Relaxed structures: WO3

In WO3, every O atom was replaced by S or Se. Each began in the structure of WO3, and the atoms and the lattice relaxed within its symmetry.

WS3 (Pm-3m), unstable to distortion according to a learned potential, relaxed in PBEsol (Quantum ESPRESSO):
{"group": "Pm-3m", "cell": {"a": 4.639}, "sites": [["S", "3d", 0, 0, 0.5], ["W", "1a", 0, 0, 0]]}

WSe3 (Pm-3m), unstable to distortion according to a learned potential, relaxed in PBEsol (Quantum ESPRESSO):
{"group": "Pm-3m", "cell": {"a": 4.888}, "sites": [["Se", "3d", 0, 0, 0.5], ["W", "1a", 0, 0, 0]]}
